Relaxed structures: NiAl

In NiAl, one Al atom in 16 was replaced by Zn, Ge or In. All runs used one cell of 32 atoms, in which the atoms and the lattice relaxed.

NiAl (Pm-3m), relaxed in LDA (VASP):
{"group": "Pm-3m", "cell": {"a": 2.838}, "sites": [["Al", "1b", 0.5, 0.5, 0.5], ["Ni", "1a", 0, 0, 0]]}

Zn substituting for Al in NiAl (Pm-3m), 1 in 16, relaxed in LDA (VASP):
{"group": "Fm-3m", "cell": {"a": 11.345}, "sites": [["Al", "4b", 0, 0, 0.5], ["Al", "8c", 0.25, 0.25, 0.25], ["Al", "24d", 0, 0.25, 0.25], ["Al", "24e", 0, 0, 0.2486], ["Ni", "32f", 0.1248, 0.1248, 0.3752], ["Ni", "32f", 0.126, 0.126, 0.126], ["Zn", "4a", 0, 0, 0]]}

Ge substituting for Al in NiAl (Pm-3m), 1 in 16, relaxed in LDA (VASP):
{"group": "Fm-3m", "cell": {"a": 11.356}, "sites": [["Al", "4b", 0, 0, 0.5], ["Al", "8c", 0.25, 0.25, 0.25], ["Al", "24d", 0, 0.25, 0.25], ["Al", "24e", 0, 0, 0.2525], ["Ge", "4a", 0, 0, 0], ["Ni", "32f", 0.1239, 0.1239, 0.1239], ["Ni", "32f", 0.1252, 0.1252, 0.3748]]}

In substituting for Al in NiAl (Pm-3m), 1 in 16, relaxed in LDA (VASP):
{"group": "Fm-3m", "cell": {"a": 11.419}, "sites": [["Al", "4b", 0, 0, 0.5], ["Al", "8c", 0.25, 0.25, 0.25], ["Al", "24d", 0, 0.25, 0.25], ["Al", "24e", 0, 0, 0.2519], ["In", "4a", 0, 0, 0], ["Ni", "32f", 0.1249, 0.1249, 0.3751], ["Ni", "32f", 0.129, 0.129, 0.129]]}
